Relaxed structures: Cu3Ag3Sn2Sb2

In Cu3Ag3Sn2Sb2, every Sb atom was replaced by In or Bi. Each began in the structure of Cu3Ag3Sn2Sb2, and the atoms and the lattice relaxed within its symmetry.

Cu3Ag3Sn2Sb2 (Pm), relaxed in r2SCAN (our DFT code):
{"group": "Pm", "cell": {"a": 5.468, "b": 4.27, "c": 8.465, "beta": 98.61}, "sites": [["Ag", "1a", 0.979, 0, 0.7536], ["Ag", "1b", 0.069, 0.5, 0.5255], ["Ag", "1b", 0.6032, 0.5, 0.2521], ["Cu", "1a", 0.4931, 0, 0.8201], ["Cu", "1a", 0.776, 0, 0.4388], ["Cu", "1b", 0.0822, 0.5, 0.1957], ["Sb", "1a", 0.8268, 0, 0.0822], ["Sb", "1b", 0.2752, 0.5, 0.9262], ["Sn", "1a", 0.2841, 0, 0.3674], ["Sn", "1b", 0.6114, 0.5, 0.6384]]}

Cu3Ag3Sn2Sb2 (Pm), relaxed in PBEsol (our DFT code):
{"group": "Pm", "cell": {"a": 5.416, "b": 4.248, "c": 8.324, "beta": 99.11}, "sites": [["Ag", "1a", 0.9756, 0, 0.7543], ["Ag", "1b", 0.0788, 0.5, 0.5313], ["Ag", "1b", 0.5999, 0.5, 0.2541], ["Cu", "1a", 0.4804, 0, 0.8098], ["Cu", "1a", 0.7911, 0, 0.4327], ["Cu", "1b", 0.0755, 0.5, 0.2012], ["Sb", "1a", 0.8171, 0, 0.0769], ["Sb", "1b", 0.2711, 0.5, 0.9321], ["Sn", "1a", 0.2923, 0, 0.3688], ["Sn", "1b", 0.618, 0.5, 0.6388]]}

Cu3Ag3Sn2Sb2 (Pm), relaxed in r2SCAN+SOC (our DFT code):
{"group": "Pm", "cell": {"a": 5.467, "b": 4.265, "c": 8.472, "beta": 98.6}, "sites": [["Ag", "1a", 0.979, 0, 0.7537], ["Ag", "1b", 0.069, 0.5, 0.5253], ["Ag", "1b", 0.6036, 0.5, 0.2523], ["Cu", "1a", 0.4934, 0, 0.8198], ["Cu", "1a", 0.7755, 0, 0.4396], ["Cu", "1b", 0.0824, 0.5, 0.1958], ["Sb", "1a", 0.8267, 0, 0.082], ["Sb", "1b", 0.2752, 0.5, 0.9262], ["Sn", "1a", 0.2839, 0, 0.3672], ["Sn", "1b", 0.6113, 0.5, 0.6382]]}

Cu3Ag3Sn2Sb2 (Pm), relaxed in HSE06 (our DFT code):
{"group": "Pm", "cell": {"a": 5.551, "b": 4.335, "c": 8.302, "beta": 98.78}, "sites": [["Ag", "1a", 0.9757, 0, 0.7588], ["Ag", "1b", 0.0807, 0.5, 0.5361], ["Ag", "1b", 0.5932, 0.5, 0.2493], ["Cu", "1a", 0.4837, 0, 0.8115], ["Cu", "1a", 0.787, 0, 0.4316], ["Cu", "1b", 0.0735, 0.5, 0.1993], ["Sb", "1a", 0.8252, 0, 0.0833], ["Sb", "1b", 0.2731, 0.5, 0.9237], ["Sn", "1a", 0.2883, 0, 0.3696], ["Sn", "1b", 0.6196, 0.5, 0.6368]]}

Cu3Ag3Sn2Sb2 (Pm), relaxed in LDA (SIESTA):
{"group": "Pm", "cell": {"a": 5.423, "b": 4.242, "c": 8.178, "beta": 99.93}, "sites": [["Ag", "1a", 0.971, 0, 0.7525], ["Ag", "1b", 0.0885, 0.5, 0.5394], ["Ag", "1b", 0.5986, 0.5, 0.2599], ["Cu", "1a", 0.4624, 0, 0.7933], ["Cu", "1a", 0.8112, 0, 0.4234], ["Cu", "1b", 0.0666, 0.5, 0.2095], ["Sb", "1a", 0.8058, 0, 0.0715], ["Sb", "1b", 0.267, 0.5, 0.9377], ["Sn", "1a", 0.3037, 0, 0.373], ["Sn", "1b", 0.6252, 0.5, 0.6397]]}

Cu3Ag3Sn2In2 (Pm), relaxed in PBEsol (our DFT code) (doubtful: the result may have an error that comes from the set-up or the analysis):
{"group": "Pm", "cell": {"a": 5.509, "b": 4.159, "c": 8.135, "beta": 101.56}, "sites": [["Ag", "1a", 0.9591, 0, 0.7689], ["Ag", "1b", 0.1203, 0.5, 0.5704], ["Ag", "1b", 0.5918, 0.5, 0.2529], ["Cu", "1a", 0.4332, 0, 0.7628], ["Cu", "1a", 0.8486, 0, 0.4067], ["Cu", "1b", 0.0559, 0.5, 0.2242], ["In", "1a", 0.7709, 0, 0.0574], ["In", "1b", 0.2561, 0.5, 0.949], ["Sn", "1a", 0.3221, 0, 0.3715], ["Sn", "1b", 0.6421, 0.5, 0.6363]]}

Cu3Ag3Sn2In2 (Pm), relaxed in r2SCAN+SOC (our DFT code) (doubtful: the result may have an error that comes from the set-up or the analysis):
{"group": "Pm", "cell": {"a": 5.528, "b": 4.196, "c": 8.24, "beta": 101.45}, "sites": [["Ag", "1a", 0.9593, 0, 0.7685], ["Ag", "1b", 0.1086, 0.5, 0.567], ["Ag", "1b", 0.5906, 0.5, 0.2516], ["Cu", "1a", 0.436, 0, 0.7685], ["Cu", "1a", 0.8523, 0, 0.3968], ["Cu", "1b", 0.0592, 0.5, 0.224], ["In", "1a", 0.7753, 0, 0.0575], ["In", "1b", 0.2558, 0.5, 0.9484], ["Sn", "1a", 0.3279, 0, 0.3776], ["Sn", "1b", 0.635, 0.5, 0.6403]]}

Cu3Ag3Sn2In2 (Pm), relaxed in HSE06 (our DFT code) (doubtful: the result may have an error that comes from the set-up or the analysis):
{"group": "Pm", "cell": {"a": 5.579, "b": 4.201, "c": 8.299, "beta": 101.21}, "sites": [["Ag", "1a", 0.9597, 0, 0.7719], ["Ag", "1b", 0.1288, 0.5, 0.5741], ["Ag", "1b", 0.5846, 0.5, 0.2508], ["Cu", "1a", 0.4389, 0, 0.7613], ["Cu", "1a", 0.8433, 0, 0.4094], ["Cu", "1b", 0.0532, 0.5, 0.2242], ["In", "1a", 0.7692, 0, 0.0579], ["In", "1b", 0.2569, 0.5, 0.9487], ["Sn", "1a", 0.3187, 0, 0.3724], ["Sn", "1b", 0.6467, 0.5, 0.6295]]}

Cu3Ag3Sn2In2 (Pm), relaxed in LDA (SIESTA) (doubtful: the result may have an error that comes from the set-up or the analysis):
{"group": "Pm", "cell": {"a": 5.485, "b": 4.165, "c": 8.026, "beta": 102.62}, "sites": [["Ag", "1a", 0.9593, 0, 0.769], ["Ag", "1b", 0.1123, 0.5, 0.5682], ["Ag", "1b", 0.6019, 0.5, 0.2595], ["Cu", "1a", 0.4222, 0, 0.754], ["Cu", "1a", 0.8573, 0, 0.4068], ["Cu", "1b", 0.0573, 0.5, 0.2239], ["In", "1a", 0.7636, 0, 0.0553], ["In", "1b", 0.2587, 0.5, 0.9504], ["Sn", "1a", 0.3284, 0, 0.3712], ["Sn", "1b", 0.6389, 0.5, 0.6417]]}

Cu3Ag3Sn2Bi2 (Pm), relaxed in PBEsol (our DFT code):
{"group": "Pm", "cell": {"a": 5.443, "b": 4.3, "c": 8.472, "beta": 100.55}, "sites": [["Ag", "1a", 0.9605, 0, 0.7493], ["Ag", "1b", 0.1015, 0.5, 0.5469], ["Ag", "1b", 0.6008, 0.5, 0.2727], ["Bi", "1a", 0.7953, 0, 0.0659], ["Bi", "1b", 0.2659, 0.5, 0.9433], ["Cu", "1a", 0.446, 0, 0.7612], ["Cu", "1a", 0.8196, 0, 0.4259], ["Cu", "1b", 0.0706, 0.5, 0.2239], ["Sn", "1a", 0.3051, 0, 0.3724], ["Sn", "1b", 0.6347, 0.5, 0.6385]]}

Cu3Ag3Sn2Bi2 (Pm), relaxed in r2SCAN+SOC (our DFT code):
{"group": "Pm", "cell": {"a": 5.469, "b": 4.296, "c": 8.733, "beta": 98.85}, "sites": [["Ag", "1a", 0.9736, 0, 0.7468], ["Ag", "1b", 0.0835, 0.5, 0.5307], ["Ag", "1b", 0.6063, 0.5, 0.2724], ["Bi", "1a", 0.8109, 0, 0.0738], ["Bi", "1b", 0.2726, 0.5, 0.9336], ["Cu", "1a", 0.4775, 0, 0.7847], ["Cu", "1a", 0.7862, 0, 0.4432], ["Cu", "1b", 0.0807, 0.5, 0.2137], ["Sn", "1a", 0.2868, 0, 0.3667], ["Sn", "1b", 0.6218, 0.5, 0.6345]]}

Cu3Ag3Sn2Bi2 (Pm), relaxed in HSE06 (our DFT code):
{"group": "Pm", "cell": {"a": 5.551, "b": 4.342, "c": 8.565, "beta": 100.54}, "sites": [["Ag", "1a", 0.9608, 0, 0.7537], ["Ag", "1b", 0.1085, 0.5, 0.5518], ["Ag", "1b", 0.594, 0.5, 0.2687], ["Bi", "1a", 0.795, 0, 0.0662], ["Bi", "1b", 0.2668, 0.5, 0.9429], ["Cu", "1a", 0.4477, 0, 0.7608], ["Cu", "1a", 0.8192, 0, 0.4259], ["Cu", "1b", 0.0661, 0.5, 0.2229], ["Sn", "1a", 0.3037, 0, 0.3739], ["Sn", "1b", 0.6382, 0.5, 0.6331]]}

Cu3Ag3Sn2Bi2 (Pm), relaxed in LDA (SIESTA):
{"group": "Pm", "cell": {"a": 5.475, "b": 4.272, "c": 8.359, "beta": 101.47}, "sites": [["Ag", "1a", 0.9552, 0, 0.749], ["Ag", "1b", 0.1077, 0.5, 0.557], ["Ag", "1b", 0.6064, 0.5, 0.2802], ["Bi", "1a", 0.7803, 0, 0.0602], ["Bi", "1b", 0.2614, 0.5, 0.9496], ["Cu", "1a", 0.4209, 0, 0.7368], ["Cu", "1a", 0.8459, 0, 0.418], ["Cu", "1b", 0.0643, 0.5, 0.2342], ["Sn", "1a", 0.3193, 0, 0.3733], ["Sn", "1b", 0.6386, 0.5, 0.6415]]}
